Crystal record: Fe4Ni (R-3m)

This crystal was derived from Fe4Co (R-3m; itself made from Fe by substitution) by replacing Co by Ni.

How was it computed?
Structure relaxed by PBE in the program VASP. Also run on that structure: r2SCAN (VASP). Relaxed separately: the machine-learned potential MACE-MPA-0.

Computing times, on virtual CPUs of a shared server
Method | k-points | One run
PBE (VASP) | 11×11×11 | 2.6 min on 2 CPUs
r2SCAN (VASP) | 11×11×11 | 8.8 min on 6 CPUs
MACE-MPA-0 | n/a | under 1 s on 1 CPU
One run is the wall time to compute the 5-atom cell from scratch, at fixed geometry with those k-points, plus any analysis of its bands, orbitals and charges, which differs between methods.

The density of states is a broadened average over interpolated bands, and can be 20% or more from the value at the Fermi level itself. Bulk Fe4Ni was computed with parallel spins. At its relaxed geometry under PBE, the lower of two antiparallel starts ends about 60 meV per magnetic atom higher, and no other order was tried.

Where are the atoms?
The crystal is trigonal (R-3m). Its primitive cell in POSCAR format:
Fe4Ni
1.0
2.0195 1.1659 4.1185
-2.0195 1.1659 4.1185
0 -2.3319 4.1185
Fe Ni
4 1
Direct
0.7005 0.7005 0.7005
0.0987 0.0987 0.0987
0.9013 0.9013 0.9013
0.2995 0.2995 0.2995
0.5 0.5 0.5

What does the calculation predict?
Property | PBE | MACE-MPA-0 | r2SCAN
Formation energy (eV/atom) | 0.027 | 0.037 | n/a
Spin moment per atom (μB) | 2.22 | n/a | 2.40
Volume per atom (Å³) | 11.64 | 11.78 | n/a
Bulk modulus (GPa) | n/a | 170 | n/a
Density of states at E_F (states/eV per atom) | 1.03 | n/a | 0.63

It has no band gap in PBE, and the states at the Fermi level are mainly Fe d and Ni d.

What has been measured?
A sample of this composition has been made, with a cell that fits Im-3m (Dehghaniyan et al., 2024).

What is known of its stability?
At 0 K, MACE-MPA-0 finds no imaginary vibration in a supercell of 40 atoms. In PBE it is unstable against its elements.